Relaxed structures: BiSbTe3

In BiSbTe3, a fraction x of the Te atoms was replaced by Se. Every composition used one cell of 10 atoms with 6 of these sites, and the atoms and the lattice relaxed.

Bi2Sb2Te5Se (Pm), relaxed in PBE+D3(BJ) (VASP):
{"group": "Pm", "cell": {"a": 7.43, "b": 4.289, "c": 10.247, "beta": 103.88}, "sites": [["Bi", "1a", 0.3949, 0, 0.2062], ["Bi", "1b", 0.9072, 0.5, 0.2022], ["Sb", "1a", 0.5997, 0, 0.8027], ["Sb", "1b", 0.1007, 0.5, 0.7956], ["Se", "1b", 0.2843, 0.5, 0.361], ["Te", "1a", 0.2157, 0, 0.6264], ["Te", "1a", 0.7937, 0, 0.3801], ["Te", "1a", 0.9999, 0, 0.9932], ["Te", "1b", 0.4982, 0.5, 0.0019], ["Te", "1b", 0.7057, 0.5, 0.6307]]}

Bi2Sb2Te3Se3 (Pm), relaxed in PBE+D3(BJ) (VASP):
{"group": "Pm", "cell": {"a": 7.219, "b": 4.208, "c": 10.091, "beta": 102.23}, "sites": [["Bi", "1a", 0.3934, 0, 0.2056], ["Bi", "1b", 0.898, 0.5, 0.1897], ["Sb", "1a", 0.604, 0, 0.7941], ["Sb", "1b", 0.1037, 0.5, 0.8082], ["Se", "1a", 0.2237, 0, 0.6574], ["Se", "1a", 0.7795, 0, 0.3488], ["Se", "1a", 0.9982, 0, 0.9925], ["Te", "1b", 0.2804, 0.5, 0.3917], ["Te", "1b", 0.4978, 0.5, 0.9947], ["Te", "1b", 0.7212, 0.5, 0.6174]]}

BiSbSe3 (Cm), relaxed in PBE+D3(BJ) (VASP):
{"group": "Cm", "cell": {"a": 7.077, "b": 4.084, "c": 9.699, "beta": 104.1}, "sites": [["Bi", "2a", 0.4001, 0, 0.2002], ["Sb", "2a", 0.0994, 0.5, 0.7984], ["Se", "2a", 0.2123, 0, 0.6361], ["Se", "2a", 0.2904, 0.5, 0.3718], ["Se", "2a", 0.4978, 0.5, 0.9935]]}
